Relaxed structures: Sc2InN3

In Sc2InN3, every In atom was replaced by Al, Ga or Y. Each began in the structure of Sc2InN3, and the atoms and the lattice relaxed within its symmetry.

Sc2AlN3 (C2/m), relaxed in PBEsol (VASP):
{"group": "C2/m", "cell": {"a": 13.504, "b": 3.072, "c": 6.126, "beta": 103.27}, "sites": [["Al", "4i", 0.1701, 0.5, 0.5835], ["N", "2b", 0, 0.5, 0], ["N", "2d", 0, 0.5, 0.5], ["N", "4i", 0.1674, 0, 0.8207], ["N", "4i", 0.1717, 0, 0.3521], ["Sc", "4i", 0.0003, 0, 0.2556], ["Sc", "4i", 0.1681, 0.5, 0.0882]]}

Sc2GaN3 (C2/m), relaxed in PBEsol (VASP):
{"group": "C2/m", "cell": {"a": 13.656, "b": 3.121, "c": 6.169, "beta": 103.55}, "sites": [["Ga", "4i", 0.1685, 0.5, 0.5851], ["N", "2b", 0, 0.5, 0], ["N", "2d", 0, 0.5, 0.5], ["N", "4i", 0.167, 0, 0.8321], ["N", "4i", 0.1695, 0, 0.3466], ["Sc", "4i", 0.0004, 0, 0.746], ["Sc", "4i", 0.1683, 0.5, 0.0899]]}

Sc2YN3 (C2/m), relaxed in PBEsol (VASP):
{"group": "C2/m", "cell": {"a": 14.231, "b": 3.254, "c": 6.523, "beta": 103.25}, "sites": [["N", "2b", 0, 0.5, 0], ["N", "2d", 0, 0.5, 0.5], ["N", "4i", 0.1615, 0, 0.3187], ["N", "4i", 0.1649, 0, 0.8449], ["Sc", "4i", 0.0006, 0, 0.2444], ["Sc", "4i", 0.1636, 0.5, 0.0791], ["Y", "4i", 0.1653, 0.5, 0.5865]]}

Sc2YN3 (C2/m), held on the lattice of Sc2InN3, relaxed in PBEsol (VASP):
{"group": "C2/m", "cell": {"a": 14.003, "b": 3.22, "c": 6.388, "beta": 103.64}, "sites": [["N", "2b", 0, 0.5, 0], ["N", "2d", 0, 0.5, 0.5], ["N", "4i", 0.1614, 0, 0.3185], ["N", "4i", 0.1655, 0, 0.8455], ["Sc", "4i", 0, 0, 0.2445], ["Sc", "4i", 0.1638, 0.5, 0.0796], ["Y", "4i", 0.1658, 0.5, 0.5864]]}
